Relaxed structures: BGaAlSb3

Films of BGaAlSb3 with (11-20) faces were cut to different thicknesses. Each has the bulk's composition, and bare surfaces. Indices refer to the conventional cell of the ordered crystal (P3m1). The in-plane lattice was held at the bulk's, and all atoms relaxed.

The (11-20) surface of BGaAlSb3 (P3m1), 4.1 Å film, relaxed in PBEsol (VASP):
12
Lattice="10.2638 0 0 0 7.1446 0 0 0 15.0627" pbc="T T F"
Sb 7.925 3.255 6.052
Sb 1.209 5.898 6.105
Sb 4.125 0.973 6.736
Ga 0.002 3.81 7.183
B 3.149 6.142 7.2
Al 6.683 1.356 7.437
Al 6.683 4.928 7.625
Ga 0.002 0.238 7.879
B 3.149 2.57 7.863
Sb 4.125 4.546 8.327
Sb 1.209 2.325 8.958
Sb 7.925 6.827 9.011

The (11-20) surface of BGaAlSb3 (P3m1), 6.2 Å film, relaxed in PBEsol (VASP):
18
Lattice="10.2638 0 0 0 7.1446 0 0 0 17.1254" pbc="T T F"
Sb 7.716 3.784 5.98
Sb 1.333 5.999 6.256
Ga 10.198 3.867 6.83
Sb 4.189 0.973 7.111
Al 6.851 1.611 7.146
B 3.029 6.192 7.721
Sb 0.934 2.143 8.563
B 3.152 2.437 8.563
Al 6.912 4.16 8.563
Sb 4.226 4.402 8.563
Ga 0.161 6.696 8.563
Sb 7.794 6.757 8.563
B 3.029 6.192 9.405
Sb 4.189 0.973 10.014
Al 6.851 1.611 9.979
Ga 10.198 3.867 10.296
Sb 1.333 5.999 10.869
Sb 7.716 3.784 11.145

The (11-20) surface of BGaAlSb3 (P3m1), 8.3 Å film, relaxed in PBEsol (VASP):
24
Lattice="10.2638 0 0 0 7.1446 0 0 0 19.188" pbc="T T F"
Sb 7.717 3.628 5.954
Sb 1.282 6.021 6.06
Sb 3.943 1.122 6.749
Ga 10.234 3.852 6.834
Al 6.589 1.502 7.041
B 3.208 6.123 7.211
Al 6.844 4.523 8.335
Ga 0.218 6.986 8.328
Sb 1.098 2.3 8.649
Sb 7.834 6.966 8.604
B 3.372 2.351 8.676
Sb 4.111 4.637 8.651
Sb 4.111 1.065 10.537
Sb 1.098 5.873 10.539
B 3.372 5.923 10.512
Sb 7.834 3.394 10.584
Al 6.844 0.95 10.853
Ga 0.218 3.414 10.86
B 3.208 2.551 11.977
Al 6.589 5.075 12.147
Ga 10.234 0.28 12.354
Sb 3.943 4.694 12.439
Sb 1.282 2.449 13.128
Sb 7.717 0.056 13.234
